Computed properties of CrFePt2Cd2 (R3m)

The starting structure is that of MnPtSn (F-43m), with Mn replaced by equal parts of Cr and Fe and Sn replaced by Cd in one ordered arrangement.

PBE: plane-wave DFT, gave the structure
PET-OMat-S: machine-learned potential, relaxed for itself
r2SCAN: meta-GGA DFT, at the PBE geometry

Computing times, on virtual CPUs of a shared Intel Xeon (Granite Rapids) server
Method | k-points | One run
PBE | 9×9×9 | 95 s on 6 CPUs
r2SCAN | 9×9×9 | 2.7 min on 4 CPUs
PET-OMat-S | n/a | under 1 s on 1 CPU
One run is the wall time to compute the 6-atom cell from scratch, at fixed geometry with those k-points, plus any analysis of its bands, orbitals and charges, which differs between methods.

A machine-learned potential finds that this structure, once disturbed, distorts and gains at least 117 meV per atom. The density of states is a broadened average over interpolated bands, and can be 20% or more from the value at the Fermi level itself. Bulk CrFePt2Cd2 was computed with parallel spins. At its relaxed geometry under PBE, the lower of two antiparallel starts ends about 55 meV per magnetic atom lower, so the moment, gap and stability given are not the ground state's.

The crystal is trigonal (R3m). Its primitive cell in fractional coordinates:
a, b, c = 4.49, 4.49, 7.347 Å; α, β, γ = 107.79°, 107.79°, 60°
Cr 0.9985 0.9985 0.9954
Fe 0.4944 0.4944 0.4831
Cd 0.2554 0.2554 0.7662
Cd 0.7547 0.7547 0.2642
Pt 0.6213 0.6213 0.864
Pt 0.1257 0.1257 0.3771

Property | Method and value
Formation energy (eV/atom) | PBE gives 0.204, PET-OMat-S gives 0.238
Spin moment per atom (μB) | PBE gives 1.24, r2SCAN gives 1.28
Volume per atom (Å³) | PBE gives 20.01, PET-OMat-S gives 20.59
Bulk modulus (GPa) | PET-OMat-S gives 91
Density of states at E_F (states/eV per atom) | PBE gives 0.79, r2SCAN gives 0.55

It has no band gap in PBE, and the states at the Fermi level are mainly Fe d and Cr d.

At 0 K, PET-OMat-S finds it unstable, with imaginary vibration in a supercell of 24 atoms (down to 81i cm⁻¹). In PBE it is unstable against its elements.